Relaxed structures: MoNi5

Films of MoNi5 with (10-10) faces were cut to different thicknesses. Each has the bulk's composition, and bare surfaces. Indices refer to the conventional cell of the ordered crystal (P-62m). On the hexagonal axes of the simpler crystal in which Ni and Mo aren't told apart, (10-10) is of the type {11-20}. The in-plane lattice was held at the bulk's, and all atoms relaxed.

MoNi5 (P-62m), relaxed in r2SCAN+rVV10:
{"group": "P-62m", "cell": {"a": 4.349, "c": 4.056}, "sites": [["Mo", "1a", 0, 0, 0], ["Ni", "2c", "1/3", "2/3", 0], ["Ni", "3g", 0, 0.6559, 0.5]]}

The (10-10) surface of MoNi5 (P-62m), 3.8 Å film, relaxed in r2SCAN:
6
Lattice="4.363 0 0 0 4.0671 0 0 0 15.5861" pbc="T T F"
Ni 4.338 0 6.545
Ni 1.462 2.034 6.527
Mo 2.129 0 7.793
Ni 3.723 2.034 7.793
Ni 4.338 0 9.041
Ni 1.462 2.034 9.059

The (10-10) surface of MoNi5 (P-62m), 3.8 Å film, relaxed in PBEsol:
6
Lattice="4.3512 0 0 0 4.0546 0 0 0 15.5861" pbc="T T F"
Ni 1.458 2.027 6.538
Ni 4.323 0 6.553
Mo 2.134 0 7.793
Ni 3.708 2.027 7.793
Ni 4.323 0 9.033
Ni 1.458 2.027 9.048

The (10-10) surface of MoNi5 (P-62m), 3.8 Å film, relaxed in r2SCAN+rVV10:
6
Lattice="4.3489 0 0 0 4.056 0 0 0 15.5861" pbc="T T F"
Ni 4.319 0 6.544
Ni 1.461 2.028 6.528
Mo 2.12 0 7.793
Ni 3.716 2.028 7.793
Ni 4.319 0 9.043
Ni 1.461 2.028 9.058

The (10-10) surface of MoNi5 (P-62m), 7.5 Å film, relaxed in r2SCAN:
12
Lattice="4.363 0 0 0 4.0671 0 0 0 19.3544" pbc="T T F"
Ni 4.361 0 6.566
Ni 1.436 2.034 6.653
Ni 3.671 2.034 7.723
Mo 2.192 0 7.807
Ni 0.017 0 9.049
Ni 1.411 2.034 9.151
Ni 3.592 2.034 10.203
Ni 2.199 0 10.305
Mo 0.011 0 11.547
Ni 1.49 2.034 11.632
Ni 3.617 2.034 12.701
Ni 2.18 0 12.788

The (10-10) surface of MoNi5 (P-62m), 7.5 Å film, relaxed in PBEsol:
12
Lattice="4.3512 0 0 0 4.0546 0 0 0 19.3544" pbc="T T F"
Ni 4.343 0 6.575
Ni 1.438 2.027 6.652
Ni 3.663 2.027 7.732
Mo 2.183 0 7.81
Ni 0.013 0 9.052
Ni 1.413 2.027 9.145
Ni 3.588 2.027 10.209
Ni 2.189 0 10.303
Mo 0.008 0 11.544
Ni 1.487 2.027 11.623
Ni 3.614 2.027 12.702
Ni 2.168 0 12.779

The (10-10) surface of MoNi5 (P-62m), 7.5 Å film, relaxed in r2SCAN+rVV10:
12
Lattice="4.3489 0 0 0 4.056 0 0 0 19.3544" pbc="T T F"
Ni 4.342 0 6.568
Ni 1.436 2.028 6.652
Ni 3.664 2.028 7.731
Mo 2.183 0 7.81
Ni 0.015 0 9.051
Ni 1.407 2.028 9.15
Ni 3.582 2.028 10.205
Ni 2.189 0 10.303
Mo 0.009 0 11.544
Ni 1.49 2.028 11.624
Ni 3.611 2.028 12.702
Ni 2.167 0 12.786

The (10-10) surface of MoNi5 (P-62m), 11.3 Å film, relaxed in r2SCAN:
18
Lattice="4.363 0 0 0 4.0671 0 0 0 23.1227" pbc="T T F"
Ni 4.352 0 6.562
Ni 1.444 2.034 6.641
Ni 3.677 2.034 7.729
Mo 2.186 0 7.793
Ni 0.011 0 9.045
Ni 1.421 2.034 9.133
Ni 2.192 0 10.297
Ni 3.603 2.034 10.262
Mo 0.005 0 11.561
Ni 1.491 2.034 11.561
Ni 2.192 0 12.826
Ni 3.603 2.034 12.861
Ni 1.421 2.034 13.99
Ni 0.011 0 14.078
Mo 2.186 0 15.33
Ni 3.677 2.034 15.394
Ni 1.444 2.034 16.482
Ni 4.352 0 16.561

The (10-10) surface of MoNi5 (P-62m), 11.3 Å film, relaxed in PBEsol:
18
Lattice="4.3512 0 0 0 4.0546 0 0 0 23.1227" pbc="T T F"
Ni 4.336 0 6.576
Ni 1.446 2.027 6.646
Ni 3.668 2.027 7.742
Mo 2.178 0 7.802
Ni 0.008 0 9.052
Ni 1.421 2.027 9.132
Ni 2.183 0 10.301
Ni 3.596 2.027 10.268
Mo 0.004 0 11.561
Ni 1.485 2.027 11.561
Ni 2.183 0 12.822
Ni 3.596 2.027 12.855
Ni 1.421 2.027 13.99
Ni 0.008 0 14.07
Mo 2.178 0 15.321
Ni 3.668 2.027 15.38
Ni 4.336 0 16.547
Ni 1.446 2.027 16.477

The (10-10) surface of MoNi5 (P-62m), 11.3 Å film, relaxed in r2SCAN+rVV10:
18
Lattice="4.3489 0 0 0 4.056 0 0 0 23.1227" pbc="T T F"
Ni 4.333 0 6.569
Ni 1.444 2.028 6.647
Ni 3.669 2.028 7.742
Mo 2.177 0 7.801
Ni 0.009 0 9.051
Ni 1.417 2.028 9.138
Ni 2.183 0 10.3
Ni 3.592 2.028 10.265
Mo 0.005 0 11.561
Ni 1.489 2.028 11.561
Ni 2.183 0 12.822
Ni 3.592 2.028 12.857
Ni 1.417 2.028 13.984
Ni 0.009 0 14.071
Mo 2.177 0 15.321
Ni 3.669 2.028 15.38
Ni 1.444 2.028 16.476
Ni 4.333 0 16.554

The (10-10) surface of MoNi5 (P-62m), 15.1 Å film, relaxed in r2SCAN:
24
Lattice="4.363 0 0 0 4.0671 0 0 0 26.891" pbc="T T F"
Ni 4.349 0 6.555
Ni 1.434 2.034 6.641
Ni 3.669 2.034 7.724
Mo 2.185 0 7.788
Ni 0.009 0 9.036
Ni 1.42 2.034 9.133
Ni 2.188 0 10.29
Ni 3.606 2.034 10.259
Mo 0.007 0 11.546
Ni 1.498 2.034 11.57
Ni 2.194 0 12.816
Ni 3.619 2.034 12.855
Ni 1.438 2.034 14.036
Ni 0.012 0 14.075
Mo 2.189 0 15.345
Ni 3.68 2.034 15.321
Ni 0.007 0 16.601
Ni 1.424 2.034 16.632
Ni 3.601 2.034 17.758
Ni 2.191 0 17.855
Mo 0.003 0 19.103
Ni 1.487 2.034 19.167
Ni 3.615 2.034 20.25
Ni 2.167 0 20.336

The (10-10) surface of MoNi5 (P-62m), 15.1 Å film, relaxed in PBEsol:
24
Lattice="4.3512 0 0 0 4.0546 0 0 0 26.891" pbc="T T F"
Ni 4.333 0 6.575
Ni 1.437 2.027 6.65
Ni 3.662 2.027 7.742
Mo 2.178 0 7.803
Ni 0.007 0 9.049
Ni 1.42 2.027 9.137
Ni 2.18 0 10.3
Ni 3.598 2.027 10.268
Mo 0.006 0 11.552
Ni 1.491 2.027 11.574
Ni 2.186 0 12.817
Ni 3.61 2.027 12.853
Ni 1.434 2.027 14.038
Ni 0.01 0 14.073
Mo 2.181 0 15.339
Ni 3.667 2.027 15.317
Ni 0.005 0 16.591
Ni 1.423 2.027 16.623
Ni 2.183 0 17.842
Ni 3.596 2.027 17.754
Mo 0.002 0 19.088
Ni 1.486 2.027 19.149
Ni 3.612 2.027 20.241
Ni 2.157 0 20.316

The (10-10) surface of MoNi5 (P-62m), 15.1 Å film, relaxed in r2SCAN+rVV10:
24
Lattice="4.3489 0 0 0 4.056 0 0 0 26.891" pbc="T T F"
Ni 4.329 0 6.568
Ni 1.434 2.028 6.652
Ni 3.662 2.028 7.743
Mo 2.176 0 7.803
Ni 0.008 0 9.048
Ni 1.416 2.028 9.145
Ni 2.18 0 10.3
Ni 3.594 2.028 10.268
Mo 0.007 0 11.552
Ni 1.495 2.028 11.575
Ni 2.186 0 12.818
Ni 3.607 2.028 12.857
Ni 1.433 2.028 14.034
Ni 0.012 0 14.073
Mo 2.181 0 15.339
Ni 3.669 2.028 15.316
Ni 0.006 0 16.591
Ni 1.42 2.028 16.623
Ni 3.59 2.028 17.746
Ni 2.182 0 17.843
Mo 0.001 0 19.088
Ni 1.487 2.028 19.147
Ni 3.608 2.028 20.239
Ni 2.155 0 20.323
